Relaxed structures: Tl2AlInSe4

Films of Tl2AlInSe4 with (100) faces were cut to different thicknesses. Each has the bulk's composition, and bare surfaces. The in-plane lattice was held at the bulk's, and all atoms relaxed.

Tl2AlInSe4 (I-42m), relaxed in r2SCAN (VASP):
{"group": "I-42m", "cell": {"a": 8.173, "c": 6.657}, "sites": [["Al", "2b", 0, 0, 0.5], ["In", "2a", 0, 0, 0], ["Se", "8i", 0.1633, 0.1633, 0.2718], ["Tl", "4c", 0, 0.5, 0]]}

The (100) surface of Tl2AlInSe4 (I-42m), 4.0 Å film, relaxed in r2SCAN (VASP):
8
Lattice="8.1738 0 0 0 6.657 0 0 0 15.6972" pbc="T T F"
Se 6.748 3.468 6.604
Se 1.426 6.518 6.604
In 0 1.664 7.849
Tl 4.087 1.664 7.849
Al 0 4.993 7.849
Tl 4.087 4.993 7.849
Se 1.426 3.468 9.093
Se 6.748 6.518 9.093

The (100) surface of Tl2AlInSe4 (I-42m), 4.0 Å film, relaxed in PBEsol (GPAW):
8
Lattice="7.9764 0 0 0 6.573 0 0 0 15.6972" pbc="T T F"
Se 6.558 3.417 6.573
Se 1.419 6.443 6.573
In 0 1.643 7.849
Tl 3.988 1.643 7.849
Al 0 4.93 7.849
Tl 3.988 4.93 7.849
Se 1.419 3.417 9.125
Se 6.558 6.443 9.125

The (100) surface of Tl2AlInSe4 (I-42m), 8.0 Å film, relaxed in r2SCAN (VASP):
16
Lattice="8.1738 0 0 0 6.657 0 0 0 19.6855" pbc="T T F"
Se 6.786 3.492 6.46
Se 1.388 6.493 6.46
In 0 1.664 7.635
Al 0 4.993 7.708
Tl 4.087 4.993 8.005
Tl 4.087 1.664 8.086
Se 1.323 3.456 9.09
Se 6.851 6.529 9.09
Se 2.764 0.128 10.595
Se 5.41 3.201 10.595
Tl 0 4.993 11.599
Tl 0 1.664 11.681
Al 4.087 1.664 11.978
In 4.087 4.993 12.051
Se 5.475 0.164 13.226
Se 2.699 3.165 13.226

The (100) surface of Tl2AlInSe4 (I-42m), 8.0 Å film, relaxed in PBEsol (GPAW):
16
Lattice="7.9764 0 0 0 6.573 0 0 0 19.6855" pbc="T T F"
Se 6.589 3.443 6.501
Se 1.387 6.417 6.501
In 0 1.643 7.706
Al 0 4.93 7.778
Tl 3.988 4.93 8.029
Tl 3.988 1.643 8.057
Se 1.335 3.401 9.17
Se 6.641 6.458 9.17
Se 2.653 0.115 10.515
Se 5.324 3.172 10.515
Tl 0 4.93 11.628
Tl 0 1.643 11.657
Al 3.988 1.643 11.907
In 3.988 4.93 11.98
Se 5.375 0.156 13.185
Se 2.601 3.13 13.185

The (100) surface of Tl2AlInSe4 (I-42m), 12.0 Å film, relaxed in r2SCAN (VASP):
24
Lattice="8.1738 0 0 0 6.657 0 0 0 23.6737" pbc="T T F"
Se 6.806 3.49 6.467
Se 1.368 6.496 6.467
In 0 1.664 7.683
Al 0 4.993 7.744
Tl 4.087 1.664 7.932
Tl 4.087 4.993 7.855
Se 1.353 3.458 9.093
Se 6.821 6.527 9.093
Se 2.76 0.147 10.494
Se 5.414 3.181 10.494
Tl 0 1.664 11.837
Al 4.087 1.664 11.837
Tl 0 4.993 11.837
In 4.087 4.993 11.837
Se 5.414 0.147 13.18
Se 2.76 3.181 13.18
Se 6.821 3.458 14.58
Se 1.353 6.527 14.58
Tl 4.087 1.664 15.742
Tl 4.087 4.993 15.819
Al 0 4.993 15.93
In 0 1.664 15.991
Se 1.368 3.49 17.207
Se 6.806 6.496 17.207

The (100) surface of Tl2AlInSe4 (I-42m), 12.0 Å film, relaxed in PBEsol (GPAW):
24
Lattice="7.9764 0 0 0 6.573 0 0 0 23.6737" pbc="T T F"
Se 6.612 3.44 6.546
Se 1.365 6.42 6.546
In 0 1.643 7.789
Al 0 4.93 7.849
Tl 3.988 1.643 7.984
Tl 3.988 4.93 7.951
Se 1.365 3.403 9.21
Se 6.611 6.456 9.21
Se 2.649 0.137 10.476
Se 5.327 3.149 10.476
Tl 0 1.643 11.837
Al 3.988 1.643 11.837
Tl 0 4.93 11.837
In 3.988 4.93 11.837
Se 5.327 0.137 13.198
Se 2.649 3.149 13.198
Se 6.611 3.403 14.463
Se 1.365 6.456 14.463
Tl 3.988 1.643 15.69
Tl 3.988 4.93 15.723
Al 0 4.93 15.825
In 0 1.643 15.885
Se 1.365 3.44 17.128
Se 6.612 6.42 17.128
